Relaxed structures: BaVO2H

In BaVO2H, every O atom was replaced by S or Se. Each began in the structure of BaVO2H, and the atoms and the lattice relaxed within its symmetry.

BaVO2H (P4/mmm), spin-polarized, relaxed in r2SCAN (VASP):
{"group": "P4/mmm", "cell": {"a": 3.994, "c": 3.907}, "sites": [["Ba", "1a", 0, 0, 0], ["H", "1c", 0.5, 0.5, 0], ["O", "2e", 0, 0.5, 0.5], ["V", "1d", 0.5, 0.5, 0.5]]}

BaVO2H (P4/mmm), spin-polarized, relaxed in PBEsol (GPAW):
{"group": "P4/mmm", "cell": {"a": 3.946, "c": 3.884}, "sites": [["Ba", "1a", 0, 0, 0], ["H", "1c", 0.5, 0.5, 0], ["O", "2e", 0, 0.5, 0.5], ["V", "1d", 0.5, 0.5, 0.5]]}

BaVS2H (P4/mmm), spin-polarized, unstable to distortion according to a learned potential, relaxed in PBEsol (GPAW):
{"group": "P4/mmm", "cell": {"a": 4.728, "c": 4.032}, "sites": [["Ba", "1a", 0, 0, 0], ["H", "1c", 0.5, 0.5, 0], ["S", "2e", 0, 0.5, 0.5], ["V", "1d", 0.5, 0.5, 0.5]]}

BaVSe2H (P4/mmm), spin-polarized, not the ground state, unstable to distortion according to a learned potential, relaxed in PBEsol (GPAW):
{"group": "P4/mmm", "cell": {"a": 5.011, "c": 4.04}, "sites": [["Ba", "1a", 0, 0, 0], ["H", "1c", 0.5, 0.5, 0], ["Se", "2e", 0, 0.5, 0.5], ["V", "1d", 0.5, 0.5, 0.5]]}
